Relaxed structures: Ti4Al2CN

One point defect at a time was put into Ti4Al2CN: C vacancy; C-on-N antisite; Al vacancy. The perfect cell has 32 atoms. Its lattice was held, and the atoms relaxed.

A neutral C vacancy in Ti4Al2CN (P-3m1), 32-atom cell, relaxed in PBE (VASP):
{"group": "P-3m1", "cell": {"a": 6.068, "c": 13.667}, "sites": [["Al", "2d", "1/3", "2/3", 0.747], ["Al", "6i", 0.1665, 0.333, 0.2519], ["C", "3e", 0, 0.5, 0], ["N", "1b", 0, 0, 0.5], ["N", "3f", 0, 0.5, 0.5], ["Ti", "2d", "1/3", "2/3", 0.085], ["Ti", "2d", "1/3", "2/3", 0.4169], ["Ti", "6i", 0.1666, 0.3332, 0.5839], ["Ti", "6i", 0.172, 0.344, 0.9127]]}

A neutral C-on-N antisite in Ti4Al2CN (P-3m1), 32-atom cell, relaxed in PBE (VASP):
{"group": "P-3m1", "cell": {"a": 6.068, "c": 13.667}, "sites": [["Al", "2d", "1/3", "2/3", 0.749], ["Al", "6i", 0.1669, 0.3338, 0.2517], ["C", "1a", 0, 0, 0], ["C", "1b", 0, 0, 0.5], ["C", "3e", 0, 0.5, 0], ["N", "3f", 0, 0.5, 0.5], ["Ti", "2d", "1/3", "2/3", 0.0845], ["Ti", "2d", "1/3", "2/3", 0.417], ["Ti", "6i", 0.1666, 0.3333, 0.9153], ["Ti", "6i", 0.1675, 0.3351, 0.5836]]}
